Relaxed structures: MgZn2O3

In MgZn2O3, one Zn atom in 8 (site 2 of 2) was replaced by Li or Cd. All runs used one cell of 24 atoms, in which the atoms and the lattice relaxed.

MgZn2O3 (P21/m), relaxed in r2SCAN (VASP):
{"group": "P2_1/m", "cell": {"a": 5.202, "b": 3.009, "c": 7.361, "beta": 90.02}, "sites": [["Mg", "2e", 0.4158, 0.75, 0.1681], ["O", "2e", 0.086, 0.75, 0.3316], ["O", "2e", 0.2577, 0.25, 0.0027], ["O", "2e", 0.4204, 0.75, 0.6706], ["Zn", "2e", 0.0838, 0.75, 0.8365], ["Zn", "2e", 0.2489, 0.25, 0.5036]]}

MgZn2O3 (P21/m), relaxed in PBEsol (VASP):
{"group": "P2_1/m", "cell": {"a": 5.2, "b": 3.012, "c": 7.367, "beta": 90.06}, "sites": [["Mg", "2e", 0.4156, 0.75, 0.1687], ["O", "2e", 0.0851, 0.75, 0.3318], ["O", "2e", 0.2571, 0.25, 0.0024], ["O", "2e", 0.4202, 0.75, 0.67], ["Zn", "2e", 0.0836, 0.75, 0.8364], ["Zn", "2e", 0.2488, 0.25, 0.5039]]}

Li substituting for Zn (site 2 of 2) in MgZn2O3 (P21/m), 1 in 8, spin-polarized, relaxed in r2SCAN (VASP):
24
Lattice="-5.1625 2.9966 -0.0114 5.1625 2.9966 0.0114 -0.0162 -2.9966 -7.3289" pbc="T T T"
O -3.842 -0.749 -7.325
O 1.309 -0.749 -7.306
Zn -0.423 -0.749 -6.099
Mg 2.128 0.735 -6.071
Mg -3.034 0.763 -6.083
Zn -0.447 2.247 -6.113
O 0.412 0.763 -4.899
O -2.161 2.247 -4.923
O 2.972 2.247 -4.914
O 0.412 3.732 -4.899
Zn 3.853 0.744 -3.678
Zn -1.31 0.755 -3.689
Li 1.26 -0.749 -3.645
Zn 1.28 2.247 -3.637
O 2.173 0.772 -2.399
O -0.446 2.247 -2.43
O 4.691 2.247 -2.416
O 2.173 3.723 -2.399
Mg -2.159 2.247 -1.251
Zn 0.445 0.725 -1.238
Mg 3.015 2.247 -1.22
Zn 0.445 3.769 -1.238
O -1.308 0.76 -0.026
O -1.308 3.735 -0.026

Li substituting for Zn (site 2 of 2) in MgZn2O3 (P21/m), 1 in 8, spin-polarized, relaxed in PBEsol (VASP):
24
Lattice="-5.1666 2.9986 -0.0042 5.1666 2.9986 0.0042 -0.006 -2.9986 -7.3351" pbc="T T T"
O -3.84 -0.75 -7.329
O 1.315 -0.75 -7.317
Zn -0.417 -0.75 -6.11
Mg 2.137 0.736 -6.077
Mg -3.03 0.763 -6.081
Zn -0.44 2.249 -6.114
O 0.417 0.765 -4.904
O -2.152 2.249 -4.92
O 2.985 2.249 -4.919
O 0.417 3.733 -4.904
Zn 3.868 0.747 -3.687
Zn -1.299 0.752 -3.692
Li -3.891 2.249 -3.64
Zn 1.288 2.249 -3.641
O 2.174 0.772 -2.411
O -0.44 2.249 -2.433
O 4.7 2.249 -2.425
O 2.174 3.726 -2.411
Mg -2.161 2.249 -1.256
Zn 0.444 0.727 -1.236
Mg 3.018 2.249 -1.232
Zn 0.444 3.771 -1.236
O -1.309 0.762 -0.021
O -1.309 3.736 -0.021

Cd substituting for Zn (site 2 of 2) in MgZn2O3 (P21/m), 1 in 8, relaxed in r2SCAN (VASP):
24
Lattice="-5.2531 3.0379 0.0016 5.2531 3.0379 -0.0016 0.0023 -3.0379 -7.4502" pbc="T T T"
O 1.349 -0.759 -7.414
Zn -0.436 2.278 -6.259
Zn -0.443 -0.759 -6.244
Mg -3.06 0.747 -6.217
Mg 2.193 0.772 -6.219
O -2.143 2.278 -5.065
O 0.418 0.823 -5.05
O 3.043 2.278 -4.979
O 0.418 3.734 -5.05
Zn -1.308 0.759 -3.748
Zn 3.945 0.76 -3.75
Cd -3.949 2.278 -3.701
Zn 1.314 2.278 -3.69
O -0.453 2.278 -2.492
O 2.238 0.82 -2.39
O 4.727 2.278 -2.4
O 2.238 3.737 -2.39
Zn 0.436 0.765 -1.199
Mg -2.171 2.278 -1.242
Mg 3.065 2.278 -1.215
Zn 0.436 3.792 -1.199
O -1.348 0.78 -0.019
O -3.883 2.278 -0.005
O -1.348 3.777 -0.019

Cd substituting for Zn (site 2 of 2) in MgZn2O3 (P21/m), 1 in 8, relaxed in PBEsol (VASP):
24
Lattice="-5.2495 3.0403 0.0038 5.2495 3.0403 -0.0038 0.0054 -3.0403 -7.4527" pbc="T T T"
O 1.348 -0.76 -7.418
Zn -0.433 2.28 -6.266
Zn -0.44 -0.76 -6.245
Mg -3.058 0.747 -6.211
Mg 2.192 0.773 -6.215
O -2.138 2.28 -5.061
O 0.414 0.825 -5.049
O 3.044 2.28 -4.976
O 0.414 3.736 -5.049
Zn -1.305 0.759 -3.753
Zn 3.944 0.761 -3.756
Cd -3.946 2.28 -3.7
Zn 1.313 2.28 -3.688
O -0.447 2.28 -2.495
O 2.237 0.821 -2.396
O 4.729 2.28 -2.403
O 2.237 3.739 -2.396
Zn 0.437 0.766 -1.2
Mg -2.167 2.28 -1.248
Mg 3.065 2.28 -1.217
Zn 0.437 3.794 -1.2
O -1.343 0.781 -0.017
O -3.882 2.28 -0.005
O -1.343 3.78 -0.017
